FeNiSi2O6 (R-3)

FeNiSi2O6 was built from FeNiC2O6 (R-3; itself made from FeCO3 by substitution) by replacing C by Si.

How was it computed?
VASP relaxed the cell in PBE, with PBE PAW potentials (O, Si, Fe, Ni), a 520 eV cutoff, Gaussian smearing of 0.1 eV. A copy was also relaxed with the machine-learned potential MACE-MPA-0.

Computing times, on virtual CPUs of a shared server
Method | k-points | One run
PBE (VASP) | 9×9×9 | 3.2 min on 8 CPUs
MACE-MPA-0 | n/a | under 1 s on 1 CPU
One run is the wall time to compute the 10-atom cell from scratch, at fixed geometry with those k-points, plus any analysis of its bands, orbitals and charges, which differs between methods.

PBE often misses the gap of magnetic compounds like this one. Bulk FeNiSi2O6 was computed with parallel spins. At its relaxed geometry under PBE, one antiparallel start ends within 15 meV per magnetic atom, so the true order is left open.

Where are the atoms?
The crystal is trigonal (R-3). Its primitive cell in JSON:
{"lattice_angstrom": [[2.5223, 1.4563, 4.9334], [-2.5223, 1.4563, 4.9334], [0.0, -2.9125, 4.9334]], "species": ["Si", "Si", "O", "O", "O", "O", "O", "O", "Fe", "Ni"], "fractional": [[0.7559, 0.7559, 0.7559], [0.2441, 0.2441, 0.2441], [0.0669, 0.7554, 0.4329], [0.4329, 0.0669, 0.7554], [0.2446, 0.5671, 0.9331], [0.7554, 0.4329, 0.0669], [0.9331, 0.2446, 0.5671], [0.5671, 0.9331, 0.2446], [0.0, 0.0, 0.0], [0.5, 0.5, 0.5]]}

What is known of its stability?
At 0 K, MACE-MPA-0 finds no imaginary vibration in a supercell of 80 atoms.

What does the calculation predict?
Property | PBE | MACE-MPA-0
Formation energy (eV/atom) | −1.644 | n/a
Spin moment per atom (μB) | 0.60 | n/a
Volume per atom (Å³) | 10.87 | 11.10
Bulk modulus (GPa) | n/a | 111

It has no band gap in PBE, and the states at the Fermi level are mainly Fe d.